Relaxed structures: W2RhCo

In W2RhCo, one Co atom in 8 was replaced by Al, Cu or Ru. All runs used one cell of 32 atoms, in which the atoms and the lattice relaxed.

Al substituting for Co in W2RhCo (I4/mmm), 1 in 8, relaxed in r2SCAN:
{"group": "P4/mmm", "cell": {"a": 7.583, "c": 7.753}, "sites": [["Al", "1a", 0, 0, 0], ["Co", "1c", 0.5, 0.5, 0], ["Co", "2f", 0, 0.5, 0], ["Co", "4k", 0.2508, 0.2508, 0.5], ["Rh", "1b", 0, 0, 0.5], ["Rh", "1d", 0.5, 0.5, 0.5], ["Rh", "2e", 0, 0.5, 0.5], ["Rh", "4j", 0.2507, 0.2507, 0], ["W", "8s", 0, 0.2535, 0.2558], ["W", "8t", 0.2508, 0.5, 0.2498]]}

Cu substituting for Co in W2RhCo (I4/mmm), 1 in 8, relaxed in r2SCAN:
{"group": "P4/mmm", "cell": {"a": 7.58, "c": 7.707}, "sites": [["Co", "1c", 0.5, 0.5, 0], ["Co", "2f", 0, 0.5, 0], ["Co", "4k", 0.2496, 0.2496, 0.5], ["Cu", "1a", 0, 0, 0], ["Rh", "1b", 0, 0, 0.5], ["Rh", "1d", 0.5, 0.5, 0.5], ["Rh", "2e", 0, 0.5, 0.5], ["Rh", "4j", 0.2499, 0.2499, 0], ["W", "8s", 0, 0.2523, 0.2525], ["W", "8t", 0.2501, 0.5, 0.2503]]}

Ru substituting for Co in W2RhCo (I4/mmm), 1 in 8, relaxed in r2SCAN:
{"group": "P4/mmm", "cell": {"a": 7.621, "c": 7.661}, "sites": [["Co", "1c", 0.5, 0.5, 0], ["Co", "2f", 0, 0.5, 0], ["Co", "4k", 0.2502, 0.2502, 0.5], ["Rh", "1b", 0, 0, 0.5], ["Rh", "1d", 0.5, 0.5, 0.5], ["Rh", "2e", 0, 0.5, 0.5], ["Rh", "4j", 0.2538, 0.2538, 0], ["Ru", "1a", 0, 0, 0], ["W", "8s", 0, 0.2515, 0.2516], ["W", "8t", 0.2508, 0.5, 0.2501]]}
